Relaxed structures: Sr3NBi

In Sr3NBi, every N atom was replaced by P or As. Each began in the structure of Sr3NBi, and the atoms and the lattice relaxed within its symmetry.

Sr3NBi (Pm-3m), relaxed in PBEsol+D3(BJ) (VASP):
{"group": "Pm-3m", "cell": {"a": 5.108}, "sites": [["Bi", "1a", 0, 0, 0], ["N", "1b", 0.5, 0.5, 0.5], ["Sr", "3c", 0, 0.5, 0.5]]}

Sr3NBi (Pm-3m), relaxed in r2SCAN+SOC (our DFT code):
{"group": "Pm-3m", "cell": {"a": 5.222}, "sites": [["Bi", "1a", 0, 0, 0], ["N", "1b", 0.5, 0.5, 0.5], ["Sr", "3c", 0, 0.5, 0.5]]}

Sr3NBi (Pm-3m), relaxed in PBE+D3(BJ) (CP2K):
{"group": "Pm-3m", "cell": {"a": 5.224}, "sites": [["Bi", "1a", 0, 0, 0], ["N", "1b", 0.5, 0.5, 0.5], ["Sr", "3c", 0, 0.5, 0.5]]}

Sr3PBi (Pm-3m), unstable to distortion according to a learned potential, relaxed in PBEsol (GPAW):
{"group": "Pm-3m", "cell": {"a": 5.702}, "sites": [["Bi", "1a", 0, 0, 0], ["P", "1b", 0.5, 0.5, 0.5], ["Sr", "3c", 0, 0.5, 0.5]]}

Sr3PBi (Pm-3m), unstable to distortion according to a learned potential, relaxed in PBEsol+D3(BJ) (VASP):
{"group": "Pm-3m", "cell": {"a": 5.618}, "sites": [["Bi", "1a", 0, 0, 0], ["P", "1b", 0.5, 0.5, 0.5], ["Sr", "3c", 0, 0.5, 0.5]]}

Sr3PBi (Pm-3m), unstable to distortion according to a learned potential, relaxed in r2SCAN+SOC (our DFT code):
{"group": "Pm-3m", "cell": {"a": 5.761}, "sites": [["Bi", "1a", 0, 0, 0], ["P", "1b", 0.5, 0.5, 0.5], ["Sr", "3c", 0, 0.5, 0.5]]}

Sr3PBi (Pm-3m), unstable to distortion according to a learned potential, relaxed in PBE+D3(BJ) (CP2K):
{"group": "Pm-3m", "cell": {"a": 5.728}, "sites": [["Bi", "1a", 0, 0, 0], ["P", "1b", 0.5, 0.5, 0.5], ["Sr", "3c", 0, 0.5, 0.5]]}

Sr3AsBi (Pm-3m), unstable to distortion according to a learned potential, relaxed in PBEsol (GPAW):
{"group": "Pm-3m", "cell": {"a": 5.8}, "sites": [["As", "1b", 0.5, 0.5, 0.5], ["Bi", "1a", 0, 0, 0], ["Sr", "3c", 0, 0.5, 0.5]]}

Sr3AsBi (Pm-3m), unstable to distortion according to a learned potential, relaxed in PBEsol+D3(BJ) (VASP):
{"group": "Pm-3m", "cell": {"a": 5.714}, "sites": [["As", "1b", 0.5, 0.5, 0.5], ["Bi", "1a", 0, 0, 0], ["Sr", "3c", 0, 0.5, 0.5]]}

Sr3AsBi (Pm-3m), unstable to distortion according to a learned potential, relaxed in r2SCAN+SOC (our DFT code):
{"group": "Pm-3m", "cell": {"a": 5.859}, "sites": [["As", "1b", 0.5, 0.5, 0.5], ["Bi", "1a", 0, 0, 0], ["Sr", "3c", 0, 0.5, 0.5]]}

Sr3AsBi (Pm-3m), unstable to distortion according to a learned potential, relaxed in PBE+D3(BJ) (CP2K):
{"group": "Pm-3m", "cell": {"a": 5.832}, "sites": [["As", "1b", 0.5, 0.5, 0.5], ["Bi", "1a", 0, 0, 0], ["Sr", "3c", 0, 0.5, 0.5]]}
